Relaxed structures: BaFCl

In BaFCl, one Cl atom in 8 was replaced by S, Se or I. All runs used one cell of 24 atoms, in which the atoms and the lattice relaxed.

S substituting for Cl in BaFCl (P4/nmm), 1 in 8, spin-polarized, relaxed in r2SCAN (VASP):
{"group": "I4mm", "cell": {"a": 8.804, "c": 14.528}, "sites": [["Ba", "2a", 0, 0, 0.0985], ["Ba", "2a", 0, 0, 0.6037], ["Ba", "4b", 0, 0.5, 0.1016], ["Ba", "8c", 0.2496, 0.2496, 0.8972], ["Cl", "2a", 0, 0, 0.8245], ["Cl", "4b", 0, 0.5, 0.3244], ["Cl", "8c", 0.2485, 0.2485, 0.1751], ["F", "8d", 0, 0.2482, 0.5005], ["F", "8d", 0, 0.2501, 0.9998], ["S", "2a", 0, 0, 0.3307]]}

S substituting for Cl in BaFCl (P4/nmm), 1 in 8, spin-polarized, relaxed in PBEsol (VASP):
{"group": "I4mm", "cell": {"a": 8.683, "c": 14.378}, "sites": [["Ba", "2a", 0, 0, 0.0994], ["Ba", "2a", 0, 0, 0.6041], ["Ba", "4b", 0, 0.5, 0.1023], ["Ba", "8c", 0.2498, 0.2498, 0.8963], ["Cl", "2a", 0, 0, 0.8234], ["Cl", "4b", 0, 0.5, 0.3234], ["Cl", "8c", 0.2481, 0.2481, 0.1761], ["F", "8d", 0, 0.2482, 0.5006], ["F", "8d", 0, 0.2503, 0.9998], ["S", "2a", 0, 0, 0.3302]]}

Se substituting for Cl in BaFCl (P4/nmm), 1 in 8, spin-polarized, relaxed in r2SCAN (VASP):
{"group": "I4mm", "cell": {"a": 8.836, "c": 14.549}, "sites": [["Ba", "2a", 0, 0, 0.0972], ["Ba", "2a", 0, 0, 0.6029], ["Ba", "4b", 0, 0.5, 0.1019], ["Ba", "8c", 0.2479, 0.2479, 0.8979], ["Cl", "2a", 0, 0, 0.825], ["Cl", "4b", 0, 0.5, 0.3249], ["Cl", "8c", 0.2496, 0.2496, 0.1746], ["F", "8d", 0, 0.2488, 0.5003], ["F", "8d", 0, 0.25, 0.0004], ["Se", "2a", 0, 0, 0.3281]]}

Se substituting for Cl in BaFCl (P4/nmm), 1 in 8, spin-polarized, relaxed in PBEsol (VASP):
{"group": "I4mm", "cell": {"a": 8.715, "c": 14.396}, "sites": [["Ba", "2a", 0, 0, 0.0979], ["Ba", "2a", 0, 0, 0.6033], ["Ba", "4b", 0, 0.5, 0.1027], ["Ba", "8c", 0.248, 0.248, 0.897], ["Cl", "2a", 0, 0, 0.8237], ["Cl", "4b", 0, 0.5, 0.3239], ["Cl", "8c", 0.2491, 0.2491, 0.1758], ["F", "8d", 0, 0.2487, 0.5004], ["F", "8d", 0, 0.2502, 0.0004], ["Se", "2a", 0, 0, 0.3276]]}

I substituting for Cl in BaFCl (P4/nmm), 1 in 8, relaxed in r2SCAN (VASP):
{"group": "I4mm", "cell": {"a": 8.891, "c": 14.654}, "sites": [["Ba", "2a", 0, 0, 0.0923], ["Ba", "2a", 0, 0, 0.5992], ["Ba", "4b", 0, 0.5, 0.1038], ["Ba", "8c", 0.2457, 0.2457, 0.9009], ["Cl", "2a", 0, 0, 0.8276], ["Cl", "4b", 0, 0.5, 0.3258], ["Cl", "8c", 0.2467, 0.2467, 0.6738], ["F", "8d", 0, 0.2513, 0.0007], ["F", "8d", 0, 0.2531, 0.5002], ["I", "2a", 0, 0, 0.3191]]}

I substituting for Cl in BaFCl (P4/nmm), 1 in 8, relaxed in PBEsol (VASP):
{"group": "I4mm", "cell": {"a": 8.768, "c": 14.5}, "sites": [["Ba", "2a", 0, 0, 0.0928], ["Ba", "2a", 0, 0, 0.5997], ["Ba", "4b", 0, 0.5, 0.1046], ["Ba", "8c", 0.2457, 0.2457, 0.8999], ["Cl", "2a", 0, 0, 0.8263], ["Cl", "4b", 0, 0.5, 0.3249], ["Cl", "8c", 0.2472, 0.2472, 0.6751], ["F", "8d", 0, 0.2515, 0.0007], ["F", "8d", 0, 0.253, 0.5002], ["I", "2a", 0, 0, 0.3187]]}
